Relaxed structures: Ni4GeSi

Films of Ni4GeSi with (010) faces were cut to different thicknesses. Each has the bulk's composition, and bare surfaces. Indices refer to the conventional cell of the ordered crystal (Pmn21). The in-plane lattice was held at the bulk's, and all atoms relaxed.

The (010) surface of Ni4GeSi (Pmn21), 5.0 Å film, relaxed in PBEsol:
12
Lattice="7.0871 0 0 0 3.741 0 0 0 17.6093" pbc="T T F"
Ge 0.663 0 6.678
Ni 3.028 0 7.072
Ni 5.503 0 7.406
Ni 1.609 1.87 7.818
Ni 4.07 1.87 8.35
Si 6.388 1.87 8.356
Ni 0.527 0 9.259
Si 2.845 0 9.254
Ni 5.152 0 9.792
Ni 1.96 1.87 10.204
Ni 6.571 1.87 10.537
Ge 4.206 1.87 10.931

The (010) surface of Ni4GeSi (Pmn21), 10.0 Å film, relaxed in PBEsol:
24
Lattice="7.0871 0 0 0 3.741 0 0 0 22.6076" pbc="T T F"
Ge 0.637 0 6.628
Ni 3.008 0 6.945
Ni 5.495 0 7.437
Ni 1.57 1.87 7.854
Ni 4.017 1.87 8.372
Si 6.318 1.87 8.463
Si 2.801 0 9.085
Ni 0.461 0 9.165
Ni 5.057 0 9.833
Ni 2.126 1.87 10.294
Ni 6.671 1.87 10.762
Ge 4.362 1.87 11.102
Ge 0.818 0 11.506
Ni 3.127 0 11.846
Ni 5.67 0 12.313
Ni 1.513 1.87 12.774
Ni 4.005 1.87 13.443
Si 6.344 1.87 13.523
Si 2.775 0 14.145
Ni 0.474 0 14.236
Ni 5.114 0 14.753
Ni 1.951 1.87 15.17
Ni 6.551 1.87 15.663
Ge 4.181 1.87 15.979

The (010) surface of Ni4GeSi (Pmn21), 15.0 Å film, relaxed in PBEsol:
36
Lattice="7.0871 0 0 0 3.741 0 0 0 27.6059" pbc="T T F"
Ge 0.647 0 6.612
Ni 3.015 0 6.954
Ni 5.506 0 7.437
Ni 1.577 1.87 7.838
Ni 4.022 1.87 8.369
Si 6.323 1.87 8.471
Ni 0.46 0 9.149
Si 2.801 0 9.094
Ni 5.066 0 9.826
Ni 2.101 1.87 10.286
Ni 6.653 1.87 10.786
Ge 4.354 1.87 11.086
Ge 0.798 0 11.486
Ni 3.122 0 11.764
Ni 5.64 0 12.349
Ni 1.462 1.87 12.809
Ni 3.965 1.87 13.43
Si 6.273 1.87 13.596
Si 2.729 0 14.01
Ni 0.421 0 14.176
Ni 5.005 0 14.797
Ni 2.097 1.87 15.257
Ni 6.665 1.87 15.842
Ge 4.341 1.87 16.12
Ge 0.811 0 16.52
Ni 3.11 0 16.82
Ni 5.644 0 17.32
Ni 1.522 1.87 17.78
Ni 4.003 1.87 18.457
Si 6.345 1.87 18.511
Si 2.78 0 19.135
Ni 0.479 0 19.237
Ni 5.121 0 19.768
Ni 1.962 1.87 20.169
Ni 6.559 1.87 20.652
Ge 4.19 1.87 20.994
